Tetragonal HoMn4Co5Ga4 from first principles

The starting structure is that of TbCo9Si4 (I4/mcm), with Tb replaced by Ho, the Co on one of its sites replaced by Mn, and Si replaced by Ga.

Method
VASP relaxed the atoms and the lattice in PBE, with PBE PAW potentials (Mn_pv, Co, Ga_d, Ho_3), a 520 eV cutoff, Gaussian smearing of 0.1 eV and 5×5×5 k-points along the computed cell's own vectors. The spins are collinear and spin–orbit coupling is left out, so no moment has an orbital part. An atom's moment is the part within a sphere round it, so the atoms' moments needn't add up to the cell's. In a test, such moments on V to Ni lay typically 0.2 to 0.4 μB from measured ordered moments.

Computing times, on virtual CPUs of a shared server
Method | k-points | Work | Runs | Total CPU time
PBE (VASP) | 5×5×5 | 1 cell of 28 atoms, relaxed | 2 | 3.7 h
A total includes any relaxation, mostly from another method's geometry, and further runs for band edges, spin states, other properties or references, whose cells and meshes can differ.

The 4f electrons of Ho are frozen in the core, as in Ho³⁺, so no computed moment includes theirs. By Hund's rules the free ion has 10 μB, from spin and orbit together, and a crystal's field can lower that. The PBE formation energy is against the pure elements, each relaxed by the same method, and has no fitted corrections. In a test on known compounds, such values lay typically 0.05 eV per atom from measured enthalpies, and over 0.18 in one case of ten. It doesn't show whether the crystal is stable against other compounds.

Results
Property | Method and value
Net spin moment of the 28-atom cell, without the 4f electrons of Ho | PBE gives 28.32 μB
Formation energy | PBE gives −0.154 eV/atom
Volume | PBE gives 13.73 Å³ per atom

In PBE the state given has parallel spins, and no gap or one of under 0.1 eV. Its spins started with sizes of 4 μB on Mn and 2.5 μB on Co. The crystal was relaxed from a start with parallel spins. No other order was tried, so the true one is left open. The relaxation kept the symmetry of the atoms and their starting spins. Any distortions of under 0.02 Å were then averaged out.

Structure
The crystal is tetragonal (I4/mcm). Its 28-atom cell in fractional coordinates:
a, b, c = 8.189, 8.189, 8.189 Å; α, β, γ = 120.65°, 120.65°, 88.88°
Mn 0.2865 0.7865 0.725
Mn 0.7865 0.0615 0.5
Mn 0.5615 0.2865 0.5
Mn 0.2135 0.9385 0.5
Mn 0.4385 0.7135 0.5
Mn 0.9385 0.4385 0.725
Mn 0.7135 0.2135 0.275
Mn 0.0615 0.5615 0.275
Co 0.8027 0.9394 0.7421
Co 0.4394 0.3027 0.7421
Co 0.0606 0.8027 0.8632
Co 0.9394 0.1973 0.1368
Co 0.3027 0.5606 0.8632
Co 0.6973 0.4394 0.1368
Co 0.5606 0.6973 0.2579
Co 0.5 0 0.5
Co 0 0.5 0.5
Co 0.1973 0.0606 0.2579
Ga 0.5602 0.0602 0.8631
Ga 0.1971 0.6971 0.1369
Ga 0.6971 0.5602 0.5
Ga 0.0602 0.1971 0.5
Ga 0.3029 0.4398 0.5
Ga 0.9398 0.8029 0.5
Ga 0.4398 0.9398 0.1369
Ga 0.8029 0.3029 0.8631
Ho 0.75 0.75 0
Ho 0.25 0.25 0

Spin moments in μB, without the 4f electrons of Ho, in the same order of atoms:
PBE: 2.25 2.25 2.25 2.25 2.25 2.25 2.25 2.25 1.23 1.23 1.23 1.23 1.23 1.23 1.23 0.76 0.76 1.23 −0.09 −0.09 −0.09 −0.09 −0.09 −0.09 −0.09 −0.09 −0.18 −0.18